Relaxed structures: YAlO3

Biaxial strain was applied to YAlO3 in the (100) plane. Positive strain is tensile. The atoms and the rest of the lattice relaxed, so that the only stress is the imposed one.

YAlO3 (Pnma), relaxed in r2SCAN (VASP):
{"group": "Pnma", "cell": {"a": 5.322, "b": 7.376, "c": 5.18}, "sites": [["Al", "4a", 0, 0, 0], ["O", "4c", 0.0215, 0.75, 0.0835], ["O", "8d", 0.2068, 0.544, 0.7065], ["Y", "4c", 0.0522, 0.25, 0.4882]]}

YAlO3 (Pnma), +1% biaxial strain in the (100) plane, relaxed in r2SCAN (VASP):
{"group": "Pnma", "cell": {"a": 5.279, "b": 7.45, "c": 5.232}, "sites": [["Al", "4a", 0, 0, 0], ["O", "4c", 0.0211, 0.75, 0.0842], ["O", "8d", 0.2081, 0.5444, 0.7081], ["Y", "4c", 0.0481, 0.25, 0.489]]}

YAlO3 (Pnma), +1% biaxial strain in the (100) plane, relaxed in PBEsol (Quantum ESPRESSO):
{"group": "Pnma", "cell": {"a": 5.29, "b": 7.443, "c": 5.216}, "sites": [["Al", "4a", 0, 0, 0], ["O", "4c", 0.0232, 0.75, 0.0883], ["O", "8d", 0.2064, 0.5466, 0.7064], ["Y", "4c", 0.0518, 0.25, 0.4874]]}

YAlO3 (Pnma), +2% biaxial strain in the (100) plane, relaxed in r2SCAN (VASP):
{"group": "Pnma", "cell": {"a": 5.238, "b": 7.523, "c": 5.284}, "sites": [["Al", "4a", 0, 0, 0], ["O", "4c", 0.0206, 0.75, 0.0849], ["O", "8d", 0.2093, 0.5449, 0.7095], ["Y", "4c", 0.0441, 0.25, 0.4897]]}

YAlO3 (Pnma), +2% biaxial strain in the (100) plane, relaxed in PBEsol (Quantum ESPRESSO):
{"group": "Pnma", "cell": {"a": 5.247, "b": 7.516, "c": 5.268}, "sites": [["Al", "4a", 0, 0, 0], ["O", "4c", 0.0229, 0.75, 0.089], ["O", "8d", 0.2077, 0.5472, 0.7081], ["Y", "4c", 0.0478, 0.25, 0.4881]]}

YAlO3 (Pnma), +3% biaxial strain in the (100) plane, relaxed in r2SCAN (VASP):
{"group": "Pnma", "cell": {"a": 5.2, "b": 7.597, "c": 5.336}, "sites": [["Al", "4a", 0, 0, 0], ["O", "4c", 0.0202, 0.75, 0.0856], ["O", "8d", 0.2103, 0.5454, 0.7106], ["Y", "4c", 0.0403, 0.25, 0.4903]]}

YAlO3 (Pnma), +3% biaxial strain in the (100) plane, relaxed in PBEsol (Quantum ESPRESSO):
{"group": "Pnma", "cell": {"a": 5.207, "b": 7.59, "c": 5.319}, "sites": [["Al", "4a", 0, 0, 0], ["O", "4c", 0.0225, 0.75, 0.0897], ["O", "8d", 0.2089, 0.5478, 0.7095], ["Y", "4c", 0.0439, 0.25, 0.4886]]}

YAlO3 (Pnma), +3% biaxial strain in the (100) plane, other dimensions held, relaxed in r2SCAN (VASP):
{"group": "Pnma", "cell": {"a": 5.322, "b": 7.597, "c": 5.336}, "sites": [["Al", "4a", 0, 0, 0], ["O", "4c", 0.024, 0.75, 0.0873], ["O", "8d", 0.2085, 0.5463, 0.7087], ["Y", "4c", 0.0474, 0.25, 0.4886]]}

YAlO3 (Pnma), +3% biaxial strain in the (100) plane, other dimensions held, relaxed in PBEsol (Quantum ESPRESSO):
{"group": "Pnma", "cell": {"a": 5.335, "b": 7.59, "c": 5.319}, "sites": [["Al", "4a", 0, 0, 0], ["O", "4c", 0.0265, 0.75, 0.0918], ["O", "8d", 0.2071, 0.5488, 0.7076], ["Y", "4c", 0.0509, 0.25, 0.4867]]}
